Computed properties of SrGdCu10 (P6/mmm)

The starting structure is that of GdCu5 (P6/mmm), with half of the Gd replaced by Sr in one ordered arrangement.

How was it computed?
PBE: plane-wave DFT (VASP), gave the structure
SevenNet-0: machine-learned potential, relaxed for itself
r2SCAN: meta-GGA DFT (VASP), at the PBE geometry

Computing times, on virtual CPUs of a shared server
Method | k-points | One run
PBE (VASP) | 8×8×4 | 7.7 min on 16 CPUs
r2SCAN (VASP) | 8×8×4 | 46 min on 16 CPUs
SevenNet-0 | n/a | under 1 s on 1 CPU
One run is the wall time to compute the 12-atom cell from scratch, at fixed geometry with those k-points, plus any analysis of its bands, orbitals and charges, which differs between methods.

PBE: Without U the 4f levels lie too near the Fermi level. r2SCAN: Without U the 4f levels lie too near the Fermi level. The spins were started parallel, and another order may lie lower.

Where are the atoms?
The crystal is hexagonal (P6/mmm). Its primitive cell in JSON:
{"lattice_angstrom": [[5.1701, 0.0, 0.0], [-2.5851, 4.4775, 0.0], [0.0, 0.0, 8.1742]], "species": ["Cu", "Cu", "Cu", "Cu", "Cu", "Cu", "Cu", "Cu", "Cu", "Cu", "Sr", "Gd"], "fractional": [[0.5, 0.5, 0.2528], [0.6667, 0.3333, 0.0], [0.0, 0.5, 0.2528], [0.3333, 0.6667, 0.0], [0.5, 0.0, 0.2528], [0.5, 0.5, 0.7472], [0.6667, 0.3333, 0.5], [0.0, 0.5, 0.7472], [0.3333, 0.6667, 0.5], [0.5, 0.0, 0.7472], [0.0, 0.0, 0.0], [0.0, 0.0, 0.5]]}

What is known of its stability?
At 0 K, SevenNet-0 finds no imaginary vibration in a supercell of 48 atoms.

What does the calculation predict?
Property | Method and value
Formation energy (eV/atom) | PBE gives −0.118, SevenNet-0 gives −0.126
Spin moment per atom (μB) | PBE gives 0.60, r2SCAN gives 0.61
Volume per atom (Å³) | PBE gives 15.77, SevenNet-0 gives 15.55
Bulk modulus (GPa) | SevenNet-0 gives 96

It has no band gap in PBE, and the states at the Fermi level are mainly Cu d and Cu p.